Computed properties of Ni3AlAg2Cu9 (Cm)

This crystal was derived from NiAgCu3 (R3m; itself made from Cu by substitution) by replacing 33.3% of the Ag by Al in an ordered pattern.

Method
We optimised the atoms and lattice with plane-wave r2SCAN in our DFT code, keeping the symmetry. We then ran the hybrid HSE06 (our DFT code) on the result. For comparison we relaxed it with PBEsol (our DFT code).

Computing times, on virtual CPUs of a shared AMD EPYC server
Method | k-points | One run
r2SCAN (our DFT code) | 8×8×3 | 2.5 min on 4 CPUs
r2SCAN (VASP) | 8×8×3 | not given
PBEsol (our DFT code) | 8×8×3 | 3.5 min on 2 CPUs
mBEEF (VASP) | 8×8×3 | not given
r2SCAN (our DFT code, second run) | 8×8×3 | 2.8 min on 2 CPUs
HSE06 (our DFT code) | 8×8×3 | 5.9 min on 16 CPUs
HISS (our DFT code) | 8×8×3 | 8.5 min on 16 CPUs
One run is the wall time to compute the 15-atom cell from scratch, at fixed geometry with those k-points, plus any analysis of its bands, orbitals and charges, which differs between methods.

r2SCAN tends to overstate a metal's moments. HSE06 tends to make a metal's bands too wide and its moments too large, so a GGA is often nearer to measurement. The density of states is a broadened average over interpolated bands, and can be 20% or more from the value at the Fermi level itself. The spins were started parallel, and another order may lie lower.

Structure
The crystal is monoclinic, Cm (No. 8), with a = 4.489 Å, b = 7.782 Å, c = 10.607 Å, β = 98.0°. Its sites are Ni 2a (0.998, 0, 0.9881), 4b (0.495, 0.166, 0.9881); Cu 4b (0.100, 0.166, 0.7992), 2a (0.600, 0, 0.7994), 4b (0.202, 0.333, 0.6062), 2a (0.202, 0, 0.6058), 4b (0.308, 0.163, 0.4133), 2a (0.797, 0, 0.4134); Al 2a (0.391, 0, 0.1756); Ag 4b (0.400, 0.333, 0.2020).

Properties
Formation energy (eV/atom): r2SCAN gives 0.052, PBEsol gives 0.024
Spin moment per atom (μB): r2SCAN gives 0.06, HSE06 gives 0.14, PBEsol gives 0.01
Volume per atom (Å³): r2SCAN gives 12.23, PBEsol gives 12.06
Density of states within 0.4 eV of E_F (states/eV per atom): r2SCAN gives 0.47, HSE06 gives 0.25, PBEsol gives 0.53

It has no band gap in r2SCAN. It has none in HSE06 or HISS either.

Stability
At 0 K, the machine-learned potential PET-OMat-S finds no imaginary vibration in a supercell of 60 atoms. In r2SCAN it is unstable against its elements.